Relaxed structures: Co4P4SeS3

Biaxial strain was applied to Co4P4SeS3 in the (10-10) plane. Positive strain is tensile. Indices refer to the conventional cell of the ordered crystal (R3). On the cubic axes of the simpler crystal in which Se and S aren't told apart, (10-10) is of the type {211}. The atoms and the rest of the lattice relaxed, so that the only stress is the imposed one.

Co4P4SeS3 (R3), -1.2% biaxial strain in the (10-10) plane, relaxed in r2SCAN:
12
Lattice="0 -3.0926 4.4785 -3.8155 -3.1031 -2.2464 3.8155 -3.1031 -2.2464" pbc="T T T"
Co 0.021 -5.411 -2.303
S -1.907 -4.235 -2.159
P 1.045 -3.514 -1.646
S 2.792 -4.238 -0.609
P -1.918 -3.518 -0.111
P -0.002 -8.105 -0.005
Se 0.001 -5.859 -0.017
Co 0.002 -2.353 -0.004
Co -1.964 -5.409 1.119
Co 1.941 -5.408 1.16
P 0.875 -3.511 1.738
S -0.886 -4.233 2.751

Co4P4SeS3 (R3), -1.2% biaxial strain in the (10-10) plane, relaxed in PBEsol:
12
Lattice="0 -3.0489 4.4359 -3.7755 -3.0608 -2.2261 3.7755 -3.0608 -2.2261" pbc="T T T"
Co 0.009 -5.339 -2.281
S -1.888 -4.184 -2.158
P 1.021 -3.457 -1.639
S 2.779 -4.189 -0.596
P -1.899 -3.463 -0.095
P -0.002 -8.015 -0.005
Se 0.002 -5.76 -0.02
Co 0.001 -2.309 -0.004
Co -1.936 -5.336 1.117
Co 1.925 -5.335 1.136
P 0.88 -3.454 1.714
S -0.892 -4.184 2.733

Co4P4SeS3 (R3), +1.2% biaxial strain in the (10-10) plane, relaxed in r2SCAN:
12
Lattice="0.0001 -3.1818 4.441 -3.9083 -3.1715 -2.2134 3.9082 -3.1715 -2.2133" pbc="T T T"
Co 0.03 -5.537 -2.262
S -1.953 -4.332 -2.129
P 1.076 -3.605 -1.614
S 2.851 -4.33 -0.59
P -1.965 -3.602 -0.097
P 0.002 -8.288 0.006
Se -0.001 -6.017 0.016
Co -0.002 -2.416 0.004
Co -2.015 -5.539 1.12
Co 1.987 -5.54 1.167
P 0.887 -3.608 1.728
S -0.898 -4.334 2.737

Co4P4SeS3 (R3), +1.2% biaxial strain in the (10-10) plane, relaxed in PBEsol:
12
Lattice="0.0001 -3.1393 4.3902 -3.8673 -3.1271 -2.1866 3.8672 -3.1271 -2.1865" pbc="T T T"
Co 0.016 -5.463 -2.233
S -1.933 -4.281 -2.124
P 1.049 -3.549 -1.604
S 2.839 -4.278 -0.572
P -1.944 -3.543 -0.076
P 0.002 -8.197 0.006
Se -0.001 -5.914 0.02
Co -0.001 -2.369 0.004
Co -1.986 -5.466 1.119
Co 1.972 -5.467 1.144
P 0.894 -3.552 1.7
S -0.906 -4.282 2.718

Co4P4SeS3 (R3), +2.4% biaxial strain in the (10-10) plane, relaxed in r2SCAN:
12
Lattice="0.0003 -3.2261 4.4234 -3.9547 -3.2058 -2.1977 3.9544 -3.2058 -2.1973" pbc="T T T"
Co 0.036 -5.6 -2.243
S -1.976 -4.38 -2.115
P 1.092 -3.651 -1.599
S 2.88 -4.377 -0.58
P -1.989 -3.644 -0.09
P 0.004 -8.38 0.012
Se -0.002 -6.095 0.033
Co -0.004 -2.449 0.007
Co -2.041 -5.604 1.12
Co 2.011 -5.607 1.172
P 0.893 -3.656 1.724
S -0.903 -4.384 2.731

Co4P4SeS3 (R3), +2.4% biaxial strain in the (10-10) plane, relaxed in PBEsol:
12
Lattice="0.0003 -3.1847 4.3688 -3.9133 -3.16 -2.1671 3.9129 -3.16 -2.1666" pbc="T T T"
Co 0.02 -5.524 -2.209
S -1.956 -4.329 -2.107
P 1.064 -3.594 -1.586
S 2.869 -4.323 -0.559
P -1.968 -3.584 -0.066
P 0.004 -8.288 0.013
Se -0.003 -5.991 0.041
Co -0.004 -2.399 0.009
Co -2.011 -5.53 1.121
Co 1.995 -5.533 1.149
P 0.9 -3.6 1.694
S -0.912 -4.332 2.711

Co4P4SeS3 (R3), +2.4% biaxial strain in the (10-10) plane, other dimensions held, relaxed in r2SCAN:
12
Lattice="0 -3.2126 4.4593 -3.9546 -3.2126 -2.2297 3.9546 -3.2126 -2.2297" pbc="T T T"
Co 0.037 -5.605 -2.283
S -1.976 -4.384 -2.143
P 1.093 -3.653 -1.625
S 2.88 -4.38 -0.601
P -1.989 -3.647 -0.107
P 0.003 -8.38 -0.009
Se -0.001 -6.095 0.01
Co -0.003 -2.45 0
Co -2.043 -5.602 1.114
Co 2.01 -5.603 1.169
P 0.893 -3.65 1.733
S -0.903 -4.378 2.743

Co4P4SeS3 (R3), +2.4% biaxial strain in the (10-10) plane, other dimensions held, relaxed in PBEsol:
12
Lattice="0 -3.1683 4.4126 -3.9131 -3.1683 -2.2063 3.9131 -3.1683 -2.2063" pbc="T T T"
Co 0.021 -5.531 -2.258
S -1.956 -4.334 -2.142
P 1.065 -3.596 -1.617
S 2.869 -4.327 -0.586
P -1.968 -3.587 -0.087
P 0.003 -8.289 -0.011
Se -0.002 -5.99 0.012
Co -0.002 -2.401 0
Co -2.012 -5.528 1.113
Co 1.995 -5.529 1.144
P 0.901 -3.593 1.706
S -0.913 -4.325 2.725
